Relaxed structures: BaIrF6

In BaIrF6, one Ba atom in 8 was replaced by K or La. All runs used one cell of 64 atoms, in which the atoms and the lattice relaxed.

K substituting for Ba in BaIrF6 (R-3m), 1 in 8, spin-polarized, relaxed in r2SCAN:
{"group": "R-3m", "cell": {"a": 14.996, "c": 14.531}, "sites": [["Ba", "3b", 0, 0, 0.5], ["Ba", "9d", 0, 0.5, 0.5], ["Ba", "9e", 0, 0.5, 0], ["F", "18h", 0.0589, 0.1179, 0.3328], ["F", "18h", 0.0595, 0.119, 0.8266], ["F", "18h", 0.1075, 0.215, 0.5027], ["F", "18h", 0.109, 0.2179, 0.0025], ["F", "36i", 0.0482, 0.2729, 0.6667], ["F", "36i", 0.0494, 0.2748, 0.1664], ["Ir", "6c", 0, 0, 0.2513], ["Ir", "18h", 0.0005, 0.5003, 0.2504], ["K", "3a", 0, 0, 0]]}

K substituting for Ba in BaIrF6 (R-3m), 1 in 8, spin-polarized, relaxed in PBEsol:
{"group": "R-3m", "cell": {"a": 14.969, "c": 14.443}, "sites": [["Ba", "3b", 0, 0, 0.5], ["Ba", "9d", 0, 0.5, 0.5], ["Ba", "9e", 0, 0.5, 0], ["F", "18h", 0.0591, 0.1182, 0.3344], ["F", "18h", 0.0598, 0.1196, 0.8259], ["F", "18h", 0.1076, 0.2151, 0.5004], ["F", "18h", 0.1098, 0.2196, 0.9994], ["F", "36i", 0.0477, 0.2722, 0.6664], ["F", "36i", 0.0495, 0.2751, 0.1654], ["Ir", "6c", 0, 0, 0.2523], ["Ir", "18h", 0.0013, 0.5006, 0.2507], ["K", "3a", 0, 0, 0]]}

La substituting for Ba in BaIrF6 (R-3m), 1 in 8, spin-polarized, relaxed in r2SCAN:
{"group": "R-3m", "cell": {"a": 14.856, "c": 14.49}, "sites": [["Ba", "3b", 0, 0, 0.5], ["Ba", "9d", 0, 0.5, 0.5], ["Ba", "9e", 0, 0.5, 0], ["F", "18h", 0.0573, 0.1146, 0.8487], ["F", "18h", 0.0589, 0.1178, 0.3273], ["F", "18h", 0.102, 0.204, 0.0059], ["F", "18h", 0.1083, 0.2166, 0.4992], ["F", "36i", 0.0469, 0.2722, 0.1696], ["F", "36i", 0.0523, 0.2807, 0.6646], ["Ir", "6c", 0, 0, 0.2418], ["Ir", "18h", 0.005, 0.5025, 0.7526], ["La", "3a", 0, 0, 0]]}

La substituting for Ba in BaIrF6 (R-3m), 1 in 8, spin-polarized, relaxed in PBEsol:
{"group": "R-3m", "cell": {"a": 14.822, "c": 14.367}, "sites": [["Ba", "3b", 0, 0, 0.5], ["Ba", "9d", 0, 0.5, 0.5], ["Ba", "9e", 0, 0.5, 0], ["F", "18h", 0.057, 0.114, 0.8496], ["F", "18h", 0.0585, 0.117, 0.3282], ["F", "18h", 0.1015, 0.203, 0.0085], ["F", "18h", 0.1079, 0.2158, 0.5019], ["F", "36i", 0.0465, 0.2716, 0.1712], ["F", "36i", 0.0522, 0.2806, 0.6661], ["Ir", "6c", 0, 0, 0.2417], ["Ir", "18h", 0.0052, 0.5026, 0.7526], ["La", "3a", 0, 0, 0]]}
